ZrAlB4 (Pmmm)

The starting structure is that of ZrB2 (P6/mmm), with 1/2 of the Zr replaced by Al in one ordered arrangement.

Method
VASP relaxed the cell in PBE, with PBE PAW potentials (B, Al, Zr_sv), a 520 eV cutoff, Gaussian smearing of 0.1 eV. A copy was also relaxed with the machine-learned potential PET-OMat-S and LDA (Quantum ESPRESSO).

Computing times, on virtual CPUs of a shared server
Method | k-points | One run
PBE (VASP) | 13×11×7 | not given
LDA (Quantum ESPRESSO) | 13×11×7 | 78 s on 2 CPUs
r2SCAN+rVV10 (VASP) | 13×11×7 | not given
PET-OMat-S | n/a | under 1 s on 1 CPU
One run is the wall time to compute the 6-atom cell from scratch, at fixed geometry with those k-points, plus any analysis of its bands, orbitals and charges, which differs between methods.

The density of states is a broadened average over interpolated bands, and can be 20% or more from the value at the Fermi level itself.

Structure
The crystal is orthorhombic (Pmmm). Its primitive cell in extended XYZ format, in Å:
6
Lattice="3.1121 0 0 0 3.422 0 0 0 5.3224" pbc="T T T"
B 0 1.711 3.587
B 1.556 1.711 4.461
B 1.556 1.711 0.862
B 0 1.711 1.736
Al 0 0 0
Zr 1.556 0 2.661

Properties
Property | Method and value
Formation energy (eV/atom) | PBE gives −0.447, PET-OMat-S gives −0.444, LDA gives −0.498
Volume per atom (Å³) | PBE gives 9.45, PET-OMat-S gives 9.47, LDA gives 9.10
Bulk modulus (GPa) | PET-OMat-S gives 187
Density of states at E_F (states/eV per atom) | PBE gives 0.16, LDA gives 0.16

It has no band gap in PBE, and the states at the Fermi level are mainly Zr d and B p.

Stability
At 0 K, PET-OMat-S finds no imaginary vibration in a supercell of 48 atoms.